Relaxed structures: Ga2InN3

One point defect at a time was put into Ga2InN3: F interstitial; O interstitial. The perfect cell has 24 atoms. Its lattice was held, and the atoms relaxed.

A neutral F interstitial in Ga2InN3 (P-3m1), 24-atom cell, relaxed in PBEsol (Quantum ESPRESSO):
25
Lattice="6.1676 0 0 -3.0838 5.3413 0 0 0 7.5894" pbc="T T T"
N 4.661 2.213 0.026
N 1.096 3.263 0.03
N 0.301 4.648 0.034
N 3.298 4.936 0.011
F 2.245 1.302 0.234
Ga 4.204 0.719 1.253
Ga -0.508 3.316 1.286
Ga 2.673 3.462 1.25
Ga 0.943 0.608 1.399
N 0.081 1.873 2.488
N 3.143 1.914 2.468
N -1.448 4.54 2.491
N 1.684 4.617 2.531
In 3.115 0.023 3.817
In -1.558 2.698 3.79
In 1.546 2.737 3.818
In 0.056 0.06 3.917
N -0.129 3.543 5.127
N 4.626 0.862 5.218
N 3.074 3.566 5.216
N 1.584 0.988 5.376
Ga 3.292 1.911 6.221
Ga 1.841 4.62 6.335
Ga 0.082 1.992 6.38
Ga -1.356 4.572 6.382

A neutral O interstitial in Ga2InN3 (P-3m1), 24-atom cell, relaxed in PBEsol (Quantum ESPRESSO):
{"group": "P3m1", "cell": {"a": 6.168, "c": 7.589}, "sites": [["Ga", "1a", 0, 0, 0.1572], ["Ga", "1b", "1/3", "2/3", 0.8402], ["Ga", "3d", 0.3341, 0.167, 0.8408], ["Ga", "3d", 0.5104, 0.0208, 0.1464], ["In", "1c", "2/3", "1/3", 0.5004], ["In", "3d", 0.1591, 0.3182, 0.5133], ["N", "1a", 0, 0, 0.6839], ["N", "1b", "1/3", "2/3", 0.4078], ["N", "1c", "2/3", "1/3", 0.0026], ["N", "3d", 0.1622, 0.3243, 0.9921], ["N", "3d", 0.3348, 0.1674, 0.309], ["N", "3d", 0.5046, 0.0091, 0.6963], ["O", "1b", "1/3", "2/3", 0.2267]]}
